CaCdZnNAs (P21/m)

This crystal was built from Ca2ZnNAs (P21/m) by replacing 50% of the Ca by Cd in an ordered pattern.

VASP relaxed the cell in r2SCAN, with PBE PAW potentials (N, Ca_sv, Zn, As, Cd), a 520 eV cutoff, Gaussian smearing of 0.1 eV. That geometry also served for the hybrid HSE06 (VASP). A copy was also relaxed with PBEsol (VASP) and the machine-learned potential PET-MAD-S 1.6.

Computing times, on virtual CPUs of a shared Intel Xeon server
Method | k-points | One run
r2SCAN (VASP) | 6×9×5 | not given
r2SCAN (GPAW) | 6×9×5 | 11 min on 8 CPUs
PBEsol (VASP) | 6×9×5 | not given
M06-2X (VASP) | 3×5×3 | not given
HSE06 (VASP) | 3×5×3 | not given
PET-MAD-S 1.6 | n/a | under 1 s on 1 CPU
One run is the wall time to compute the 10-atom cell from scratch, at fixed geometry with those k-points, plus any analysis of its bands, orbitals and charges, which differs between methods.

A machine-learned potential finds that this structure, once disturbed, distorts and gains at least 45 meV per atom.

data_CaCdZnNAs
_symmetry_space_group_name_H-M 'P21/m'
_symmetry_Int_Tables_number 11
_cell_length_a 6.626
_cell_length_b 3.813
_cell_length_c 7.322
_cell_angle_alpha 90
_cell_angle_beta 105.65
_cell_angle_gamma 90
loop_
_atom_site_label
_atom_site_fract_x
_atom_site_fract_y
_atom_site_fract_z
N1 0.1482 0.25 0.1783
Cd1 0.0893 0.75 0.3611
Ca1 0.7868 0.25 0.0166
Zn1 0.4387 0.25 0.337
As1 0.335 0.25 0.6881

Ca has 3 N at 2.37 to 2.49 Å; Zn has 2 As at 2.46 and 1 N at 1.96 Å.

Property | r2SCAN | HSE06 | PBEsol | PET-MAD-S 1.6
Band gap (eV) | 0.04 | 0.32 | 0.00 | n/a
Formation energy (eV/atom) | −0.515 | n/a | −0.421 | −0.532
Volume per atom (Å³) | 17.81 | n/a | 17.33 | 18.00

The r2SCAN gap is so narrow that the bands may be crossed or inverted. M06-2X typically makes a semiconductor's gap 2.3 eV too wide. The hybrid M06-2X in the program VASP disagrees on the band gap, giving 2.89 eV.

At 0 K, PET-MAD-S 1.6 finds it unstable against strain.